Relaxed structures: ZnSnSb2

In ZnSnSb2, one Sn atom in 8 was replaced by Ag or Cd. All runs used one cell of 32 atoms, in which the atoms and the lattice relaxed.

Ag substituting for Sn in ZnSnSb2 (I-42d), 1 in 8, relaxed in r2SCAN:
{"group": "I-4", "cell": {"a": 8.917, "c": 25.064}, "sites": [["Ag", "2b", 0, 0, 0.5], ["Sb", "8g", 0.0115, 0.2638, 0.0626], ["Sb", "8g", 0.0122, 0.7631, 0.3136], ["Sb", "8g", 0.0135, 0.7635, 0.8128], ["Sb", "8g", 0.0156, 0.2553, 0.5586], ["Sn", "2a", 0, 0, 0], ["Sn", "2c", 0, 0.5, 0.25], ["Sn", "2d", 0, 0.5, 0.75], ["Sn", "8g", 0.2429, 0.7481, 0.6229], ["Zn", "4e", 0, 0, 0.2506], ["Zn", "4f", 0, 0.5, 0.5012], ["Zn", "8g", 0.2467, 0.251, 0.6235]]}

Ag substituting for Sn in ZnSnSb2 (I-42d), 1 in 8, relaxed in PBEsol:
{"group": "I-4", "cell": {"a": 8.863, "c": 24.88}, "sites": [["Ag", "2b", 0, 0, 0.5], ["Sb", "8g", 0.0122, 0.2654, 0.0625], ["Sb", "8g", 0.0133, 0.764, 0.3137], ["Sb", "8g", 0.0143, 0.7646, 0.8129], ["Sb", "8g", 0.017, 0.2535, 0.558], ["Sn", "2a", 0, 0, 0], ["Sn", "2c", 0, 0.5, 0.25], ["Sn", "2d", 0, 0.5, 0.75], ["Sn", "8g", 0.2422, 0.7481, 0.6227], ["Zn", "4e", 0, 0, 0.2507], ["Zn", "4f", 0, 0.5, 0.5019], ["Zn", "8g", 0.2469, 0.2514, 0.6235]]}

Cd substituting for Sn in ZnSnSb2 (I-42d), 1 in 8, relaxed in r2SCAN:
{"group": "I-4", "cell": {"a": 8.888, "c": 25.413}, "sites": [["Cd", "2b", 0, 0, 0.5], ["Sb", "8g", 0.0123, 0.2636, 0.0623], ["Sb", "8g", 0.0131, 0.7613, 0.3141], ["Sb", "8g", 0.0133, 0.7667, 0.811], ["Sb", "8g", 0.0142, 0.2606, 0.5624], ["Sn", "2a", 0, 0, 0], ["Sn", "2c", 0, 0.5, 0.25], ["Sn", "2d", 0, 0.5, 0.75], ["Sn", "8g", 0.2462, 0.2531, 0.8757], ["Zn", "4e", 0, 0, 0.2529], ["Zn", "4f", 0, 0.5, 0.5013], ["Zn", "8g", 0.2453, 0.7485, 0.8755]]}

Cd substituting for Sn in ZnSnSb2 (I-42d), 1 in 8, relaxed in PBEsol:
{"group": "I-4", "cell": {"a": 8.835, "c": 25.247}, "sites": [["Cd", "2b", 0, 0, 0.5], ["Sb", "8g", 0.0131, 0.2648, 0.0623], ["Sb", "8g", 0.0142, 0.7619, 0.3143], ["Sb", "8g", 0.0143, 0.7678, 0.8109], ["Sb", "8g", 0.0152, 0.2599, 0.5619], ["Sn", "2a", 0, 0, 0], ["Sn", "2c", 0, 0.5, 0.25], ["Sn", "2d", 0, 0.5, 0.75], ["Sn", "8g", 0.246, 0.2534, 0.8758], ["Zn", "4e", 0, 0, 0.2532], ["Zn", "4f", 0, 0.5, 0.5015], ["Zn", "8g", 0.2449, 0.7485, 0.8757]]}
